Relaxed structures: HfSnS4

Biaxial strain was applied to HfSnS4 in the (0001) plane. Positive strain is tensile. The atoms and the rest of the lattice relaxed, so that the only stress is the imposed one.

HfSnS4 (P-3m1), -1.2% biaxial strain in the (0001) plane, relaxed in PBE+D3(BJ):
{"group": "P-3m1", "cell": {"a": 3.593, "c": 11.667}, "sites": [["Hf", "1a", 0, 0, 0], ["S", "2d", "1/3", "2/3", 0.1254], ["S", "2d", "1/3", "2/3", 0.6289], ["Sn", "1b", 0, 0, 0.5]]}

HfSnS4 (P-3m1), +1.2% biaxial strain in the (0001) plane, relaxed in PBE+D3(BJ):
{"group": "P-3m1", "cell": {"a": 3.68, "c": 11.514}, "sites": [["Hf", "1a", 0, 0, 0], ["S", "2d", "1/3", "2/3", 0.1236], ["S", "2d", "1/3", "2/3", 0.628], ["Sn", "1b", 0, 0, 0.5]]}

HfSnS4 (P-3m1), +2.4% biaxial strain in the (0001) plane, relaxed in PBE+D3(BJ):
{"group": "P-3m1", "cell": {"a": 3.724, "c": 11.431}, "sites": [["Hf", "1a", 0, 0, 0], ["S", "2d", "1/3", "2/3", 0.1227], ["S", "2d", "1/3", "2/3", 0.6276], ["Sn", "1b", 0, 0, 0.5]]}

HfSnS4 (P-3m1), +2.4% biaxial strain in the (0001) plane, other dimensions held, relaxed in PBE+D3(BJ):
{"group": "P-3m1", "cell": {"a": 3.724, "c": 11.593}, "sites": [["Hf", "1a", 0, 0, 0], ["S", "2d", "1/3", "2/3", 0.1212], ["S", "2d", "1/3", "2/3", 0.626], ["Sn", "1b", 0, 0, 0.5]]}
